Relaxed structures: HfAuIn

One point defect at a time was put into HfAuIn: In vacancy; In-on-Hf antisite. The perfect cell has 30 atoms. Its lattice was held, and the atoms relaxed.

HfAuIn (I4/mmm), relaxed in PBEsol:
{"group": "I4/mmm", "cell": {"a": 3.376, "c": 22.443}, "sites": [["Au", "4e", 0, 0, 0.3617], ["Hf", "4e", 0, 0, 0.2079], ["In", "4e", 0, 0, 0.062]]}

A neutral In vacancy in HfAuIn (I4/mmm), 30-atom cell, relaxed in r2SCAN:
{"group": "I4", "cell": {"a": 7.612, "c": 22.548}, "sites": [["Au", "2a", 0, 0, 0.1614], ["Au", "2a", 0, 0, 0.4363], ["Au", "8c", 0.098, 0.2968, 0.6611], ["Au", "8c", 0.0992, 0.3005, 0.9379], ["Hf", "2a", 0, 0, 0.0062], ["Hf", "2a", 0, 0, 0.5911], ["Hf", "8c", 0.1007, 0.3004, 0.0919], ["Hf", "8c", 0.1011, 0.3004, 0.5063], ["In", "2a", 0, 0, 0.761], ["In", "8c", 0.1035, 0.3004, 0.2371], ["In", "8c", 0.1153, 0.3046, 0.3613]]}

A neutral In vacancy in HfAuIn (I4/mmm), 30-atom cell, relaxed in PBEsol:
{"group": "I4", "cell": {"a": 7.548, "c": 22.443}, "sites": [["Au", "2a", 0, 0, 0.1614], ["Au", "2a", 0, 0, 0.4359], ["Au", "8c", 0.0982, 0.2958, 0.661], ["Au", "8c", 0.099, 0.3, 0.9379], ["Hf", "2a", 0, 0, 0.0063], ["Hf", "2a", 0, 0, 0.591], ["Hf", "8c", 0.1004, 0.3005, 0.0917], ["Hf", "8c", 0.1009, 0.3002, 0.5064], ["In", "2a", 0, 0, 0.7633], ["In", "8c", 0.1026, 0.3009, 0.237], ["In", "8c", 0.1154, 0.3048, 0.361]]}

A neutral In-on-Hf antisite in HfAuIn (I4/mmm), 30-atom cell, relaxed in r2SCAN:
{"group": "I4", "cell": {"a": 7.612, "c": 22.548}, "sites": [["Au", "2a", 0, 0, 0.165], ["Au", "2a", 0, 0, 0.4385], ["Au", "8c", 0.0991, 0.2995, 0.6615], ["Au", "8c", 0.1005, 0.3008, 0.937], ["Hf", "2a", 0, 0, 0.591], ["Hf", "8c", 0.0999, 0.2999, 0.0922], ["Hf", "8c", 0.1021, 0.302, 0.5072], ["In", "2a", 0, 0, 0.0125], ["In", "2a", 0, 0, 0.7375], ["In", "2a", 0, 0, 0.8625], ["In", "8c", 0.1002, 0.3011, 0.238], ["In", "8c", 0.102, 0.3, 0.3624]]}

A neutral In-on-Hf antisite in HfAuIn (I4/mmm), 30-atom cell, relaxed in PBEsol:
{"group": "I4", "cell": {"a": 7.548, "c": 22.443}, "sites": [["Au", "2a", 0, 0, 0.165], ["Au", "2a", 0, 0, 0.4386], ["Au", "8c", 0.0994, 0.2995, 0.6614], ["Au", "8c", 0.1005, 0.3007, 0.9371], ["Hf", "2a", 0, 0, 0.5909], ["Hf", "8c", 0.0999, 0.3, 0.0921], ["Hf", "8c", 0.1021, 0.3019, 0.5074], ["In", "2a", 0, 0, 0.0121], ["In", "2a", 0, 0, 0.7376], ["In", "2a", 0, 0, 0.8622], ["In", "8c", 0.1003, 0.3012, 0.2381], ["In", "8c", 0.1015, 0.3001, 0.3622]]}
